Trigonal LaInCu2O4 from first principles

This crystal was modelled from LaYCu2O4 (P-3m1) by replacing Y by In.

Method
VASP relaxed the cell in HSE06, with PBE PAW potentials (O, Cu, In_d, La), a 520 eV cutoff, Gaussian smearing of 0.02 eV, 25% exact exchange screened at 0.2 1/Å, and energies, forces and stresses corrected to twice the k-points along each axis by r2SCAN's change. A copy was also relaxed with r2SCAN (VASP).

Computing times, on virtual CPUs of a shared Intel Xeon server
Method | k-points | One run
HSE06 (VASP) | 6×6×2 | 21 min on 16 CPUs
r2SCAN (VASP) | 8×8×2 | 5.9 min on 1 CPU
r2SCAN+rVV10 (VASP) | 8×8×2 | 9.6 min on 1 CPU
mBEEF (VASP) | 8×8×2 | 4.8 min on 2 CPUs
G0W0@r2SCAN (VASP) | 4×4×1 | 4 min on 8 CPUs
evGW0@PBEsol (VASP) | 4×4×1 | 7 min on 8 CPUs
One run is the wall time to compute the 8-atom cell from scratch, at fixed geometry with those k-points, plus any analysis of its bands, orbitals and charges, which differs between methods. Semilocal runs correct the energies, forces and stresses of HSE06 (VASP) for a coarse k-mesh, and a single run's time leaves them out.

The HSE06 k-mesh is coarse, which can put its gap about 0.05 eV off.

Structure
The crystal is trigonal (P-3m1). Its primitive cell in JSON:
{"lattice_angstrom": [[3.5957, 0.0, 0.0], [-1.7979, 3.114, 0.0], [0.0, 0.0, 11.4703]], "species": ["O", "O", "O", "O", "Cu", "Cu", "In", "La"], "fractional": [[0.3333, 0.6667, 0.101], [0.6667, 0.3333, 0.899], [0.3333, 0.6667, 0.4193], [0.6667, 0.3333, 0.5807], [0.3333, 0.6667, 0.2597], [0.6667, 0.3333, 0.7403], [0.0, 0.0, 0.5], [0.0, 0.0, 0.0]]}

Properties
Property | HSE06 | r2SCAN
Band gap (eV) | 1.63 | 0.69
Formation energy (eV/atom) | −1.772 | −1.853
Volume per atom (Å³) | 16.05 | 16.06

In HSE06 the gap is indirect; the valence edge is mainly Cu d; the conduction edge is mainly In s and Cu d. The self-consistent evGW0@PBEsol in the program VASP gives a band gap of 1.62 eV. Local-orbital AM05 in the program SIESTA disagrees on the band gap, giving 0.23 eV. The hybrid MN12-SX in the program VASP has no result, as it failed a test of convergence.

Stability
At 0 K, PBEsol in the program VASP finds it unstable, with imaginary vibration at the zone centre (down to 51i cm⁻¹).